Relaxed structures: NpSn3

In NpSn3, one Np atom in 8 was replaced by Ca or Ta. All runs used one cell of 32 atoms, in which the atoms and the lattice relaxed.

NpSn3 (P4/mmm), spin-polarized, relaxed in PBEsol:
{"group": "P4/mmm", "cell": {"a": 4.589, "c": 4.528}, "sites": [["Np", "1a", 0, 0, 0], ["Sn", "1c", 0.5, 0.5, 0], ["Sn", "2e", 0, 0.5, 0.5]]}

NpSn3 (P4/mmm), spin-polarized, relaxed in rVV10:
{"group": "P4/mmm", "cell": {"a": 4.741, "c": 4.658}, "sites": [["Np", "1a", 0, 0, 0], ["Sn", "1c", 0.5, 0.5, 0], ["Sn", "2e", 0, 0.5, 0.5]]}

Ca substituting for Np in NpSn3 (P4/mmm), 1 in 8, spin-polarized, relaxed in PBEsol:
{"group": "I4/mmm", "cell": {"a": 9.202, "c": 18.176}, "sites": [["Ca", "2a", 0, 0, 0], ["Np", "2b", 0, 0, 0.5], ["Np", "4c", 0, 0.5, 0], ["Np", "4d", 0, 0.5, 0.25], ["Np", "4e", 0, 0, 0.2497], ["Sn", "8f", 0.25, 0.25, 0.25], ["Sn", "8h", 0.2481, 0.2481, 0.5], ["Sn", "16n", 0, 0.2499, 0.3748], ["Sn", "16n", 0, 0.251, 0.1254]]}

Ca substituting for Np in NpSn3 (P4/mmm), 1 in 8, spin-polarized, relaxed in rVV10:
{"group": "I4/mmm", "cell": {"a": 9.507, "c": 18.69}, "sites": [["Ca", "2a", 0, 0, 0], ["Np", "2b", 0, 0, 0.5], ["Np", "4c", 0, 0.5, 0], ["Np", "4d", 0, 0.5, 0.25], ["Np", "4e", 0, 0, 0.2497], ["Sn", "8f", 0.25, 0.25, 0.25], ["Sn", "8h", 0.2491, 0.2491, 0.5], ["Sn", "16n", 0, 0.2498, 0.3749], ["Sn", "16n", 0, 0.2503, 0.1249]]}
